Relaxed structures: PbSrPBr

A uniaxial stress strained PbSrPBr along [1-100]. Positive strain is tensile. Indices refer to the conventional cell of the ordered crystal (R3m). The atoms and the rest of the lattice relaxed, so that the only stress is the imposed one.

PbSrPBr (R3m), relaxed in r2SCAN+rVV10 (VASP):
{"group": "R3m", "cell": {"a": 4.248, "c": 23.683}, "sites": [["Br", "3a", 0, 0, 0.2228], ["P", "3a", 0, 0, 0.7359], ["Pb", "3a", 0, 0, 0.0087], ["Sr", "3a", 0, 0, 0.4774]]}

PbSrPBr (R3m), relaxed in rev-vdW-DF2 (VASP):
{"group": "R3m", "cell": {"a": 4.261, "c": 23.56}, "sites": [["Br", "3a", 0, 0, 0.7769], ["P", "3a", 0, 0, 0.2637], ["Pb", "3a", 0, 0, 0.9918], ["Sr", "3a", 0, 0, 0.5229]]}

PbSrPBr (R3m), +0.5% uniaxial strain along [1-100], relaxed in r2SCAN+rVV10 (VASP):
{"group": "Cm", "cell": {"a": 7.395, "b": 4.243, "c": 8.249, "beta": 107.22}, "sites": [["Br", "2a", 0.2226, 0, 0.6684], ["P", "2a", 0.2359, 0.5, 0.2077], ["Pb", "2a", 0.0092, 0, 0.026], ["Sr", "2a", 0.4772, 0, 0.4323]]}

PbSrPBr (R3m), +0.5% uniaxial strain along [1-100], relaxed in rev-vdW-DF2 (VASP):
{"group": "Cm", "cell": {"a": 7.417, "b": 4.256, "c": 8.212, "beta": 107.35}, "sites": [["Br", "2a", 0.223, 0, 0.6695], ["P", "2a", 0.2363, 0.5, 0.209], ["Pb", "2a", 0.0086, 0, 0.0245], ["Sr", "2a", 0.4769, 0, 0.4314]]}

PbSrPBr (R3m), +1% uniaxial strain along [1-100], relaxed in r2SCAN+rVV10 (VASP):
{"group": "Cm", "cell": {"a": 7.432, "b": 4.238, "c": 8.231, "beta": 107.18}, "sites": [["Br", "2a", 0.2224, 0, 0.6684], ["P", "2a", 0.2359, 0.5, 0.2077], ["Pb", "2a", 0.0096, 0, 0.026], ["Sr", "2a", 0.4769, 0, 0.4323]]}

PbSrPBr (R3m), +1% uniaxial strain along [1-100], relaxed in rev-vdW-DF2 (VASP):
{"group": "Cm", "cell": {"a": 7.454, "b": 4.251, "c": 8.195, "beta": 107.32}, "sites": [["Br", "2a", 0.2228, 0, 0.6695], ["P", "2a", 0.2363, 0.5, 0.209], ["Pb", "2a", 0.009, 0, 0.0244], ["Sr", "2a", 0.4767, 0, 0.4315]]}

PbSrPBr (R3m), +1.5% uniaxial strain along [1-100], relaxed in r2SCAN+rVV10 (VASP):
{"group": "Cm", "cell": {"a": 7.469, "b": 4.234, "c": 8.212, "beta": 107.15}, "sites": [["Br", "2a", 0.2221, 0, 0.6686], ["P", "2a", 0.2359, 0.5, 0.2077], ["Pb", "2a", 0.0101, 0, 0.0258], ["Sr", "2a", 0.4766, 0, 0.4323]]}

PbSrPBr (R3m), +1.5% uniaxial strain along [1-100], relaxed in rev-vdW-DF2 (VASP):
{"group": "Cm", "cell": {"a": 7.491, "b": 4.246, "c": 8.176, "beta": 107.29}, "sites": [["Br", "2a", 0.2226, 0, 0.6696], ["P", "2a", 0.2363, 0.5, 0.209], ["Pb", "2a", 0.0094, 0, 0.0244], ["Sr", "2a", 0.4764, 0, 0.4315]]}

PbSrPBr (R3m), +1.5% uniaxial strain along [1-100], other dimensions held, relaxed in r2SCAN+rVV10 (VASP):
{"group": "Cm", "cell": {"a": 7.469, "b": 4.248, "c": 8.277, "beta": 107.5}, "sites": [["Br", "2a", 0.2235, 0, 0.6669], ["P", "2a", 0.2354, 0.5, 0.2081], ["Pb", "2a", 0.0086, 0, 0.0273], ["Sr", "2a", 0.4773, 0, 0.4321]]}

PbSrPBr (R3m), +1.5% uniaxial strain along [1-100], other dimensions held, relaxed in rev-vdW-DF2 (VASP):
{"group": "Cm", "cell": {"a": 7.491, "b": 4.261, "c": 8.237, "beta": 107.65}, "sites": [["Br", "2a", 0.2239, 0, 0.6681], ["P", "2a", 0.2359, 0.5, 0.2093], ["Pb", "2a", 0.008, 0, 0.0257], ["Sr", "2a", 0.4771, 0, 0.4313]]}
